Trigonal Sr3CoGe5O14 from first principles

The starting structure is that of Ba3FeGe5O14 (P321), with Fe replaced by Co, and Ba replaced by Sr.

VASP relaxed the atoms and the lattice in PBE+U, with PBE PAW potentials (O, Co, Ge_d, Sr_sv), a 520 eV cutoff, Gaussian smearing of 0.05 eV, U = 3.32 eV on Co d and 3×3×4 k-points along the computed cell's own vectors. r2SCAN was run once at that geometry, with no U, from the same starting spins. The spins are collinear and spin–orbit coupling is left out, so no moment has an orbital part. An atom's moment is the part within a sphere round it, so the atoms' moments needn't add up to the cell's. In a test, such moments on V to Ni lay typically 0.2 to 0.4 μB from measured ordered moments.

Computing times, on virtual CPUs of a shared Intel Xeon server
Method | k-points | Work | Runs | Total CPU time
PBE+U (VASP) | 3×3×4 | 1 cell of 23 atoms, relaxed | 2 | 23 min
r2SCAN (VASP) | 3×3×4 | 1 cell of 23 atoms, fixed geometry | 1 | 35 min
A total includes any relaxation, mostly from another method's geometry, and further runs for band edges, spin states, other properties or references, whose cells and meshes can differ.

The PBE+U formation energy is against the pure elements, each relaxed by the same method but with no U on Co. It includes the fitted corrections of Wang et al. (2021) that the Materials Project uses: −0.687 eV for each O and −1.638 eV for each Co. In a test on known compounds, such values lay typically 0.05 eV per atom from measured enthalpies, and over 0.18 in one case of ten. It doesn't show whether the crystal is stable against other compounds.

The crystal is trigonal, P321 (No. 150), with a = 8.350 Å, c = 5.244 Å. These and the sites are of the conventional cell, and the computed one has 23 atoms.

Element | Site | Position | Spin moment in PBE+U (μB) | Spin moment in r2SCAN (μB)
O | 6g | 0.1521, 0.4644, 0.3297 | 0.00 | 0.00
O | 6g | 0.2282, 0.1317, 0.2540 | 0.03 | 0.04
O | 2d | 2/3, 1/3, 0.1856 | 0.00 | 0.00
Co | 1a | 0, 0, 0 | 2.73 | 2.70
Ge | 2d | 1/3, 2/3, 0.4859 | 0.00 | 0.00
Ge | 3f | 0, 0.2430, 1/2 | 0.01 | 0.00
Sr | 3e | 0, 0.5870, 0 | 0.00 | 0.00

Property | Method and value
Net spin moment of the 23-atom cell | PBE+U gives 3.00 μB, r2SCAN gives 3.00 μB
Formation energy | PBE+U gives −2.462 eV/atom
Volume | PBE+U gives 13.77 Å³ per atom

In PBE+U the state given has parallel spins, and a gap at the computed k-points. Its spins started with sizes of 4 μB on Co. The crystal was relaxed from a start with parallel spins. No other order was tried, so the true one is left open. The relaxation kept the symmetry of the atoms and their starting spins. Any distortions of under 0.02 Å were then averaged out.